Relaxed structures: BiSb3Se2Te4

A uniaxial stress strained a sheet of BiSb3Se2Te4 along a shortest lattice vector. Positive strain is tensile. The atoms and the rest of the lattice relaxed, so that the only stress is the imposed one.

A sheet of BiSb3Se2Te4, -0.5% uniaxial strain along a shortest lattice vector, relaxed in PBEsol (VASP):
10
Lattice="4.1627 0 0 0 7.2655 0 0 0 20.0939" pbc="T T F"
Te 2.081 1.205 6.511
Te 0 4.859 6.493
Sb 2.081 3.63 8.206
Sb 0 7.263 8.255
Se 0 2.434 9.981
Se 2.081 6.032 10.006
Bi 2.081 1.199 11.814
Sb 0 4.85 11.815
Te 2.081 3.686 13.564
Te 0 7.185 13.598

A sheet of BiSb3Se2Te4, +0.5% uniaxial strain along a shortest lattice vector, relaxed in PBEsol (VASP):
10
Lattice="4.2045 0 0 0 7.2487 0 0 0 20.0939" pbc="T T F"
Te 2.102 1.182 6.525
Te 0 4.827 6.507
Sb 2.102 3.61 8.214
Sb 0 7.234 8.263
Se 0 2.427 9.981
Se 2.102 6.018 10.006
Bi 2.102 1.208 11.806
Sb 0 4.85 11.807
Te 2.102 3.698 13.55
Te 0 7.189 13.584

A sheet of BiSb3Se2Te4, +1% uniaxial strain along a shortest lattice vector, relaxed in PBEsol (VASP):
10
Lattice="4.2254 0 0 0 7.24 0 0 0 20.0939" pbc="T T F"
Te 2.113 1.17 6.532
Te 0 4.811 6.514
Sb 2.113 3.599 8.217
Sb 0 7.22 8.266
Se 0 2.424 9.981
Se 2.113 6.011 10.006
Bi 2.113 1.212 11.803
Sb 0 4.85 11.803
Te 2.113 3.705 13.542
Te 0 7.191 13.577

A sheet of BiSb3Se2Te4, +1% uniaxial strain along a shortest lattice vector, other dimensions held, relaxed in PBEsol (VASP):
10
Lattice="4.2254 0 0 0 7.2569 0 0 0 20.0939" pbc="T T F"
Te 2.113 1.177 6.536
Te 0 4.825 6.519
Sb 2.113 3.61 8.22
Sb 0 7.239 8.268
Se 0 2.429 9.982
Se 2.113 6.026 10.006
Bi 2.113 1.212 11.801
Sb 0 4.859 11.8
Te 2.113 3.71 13.538
Te 0 7.203 13.573
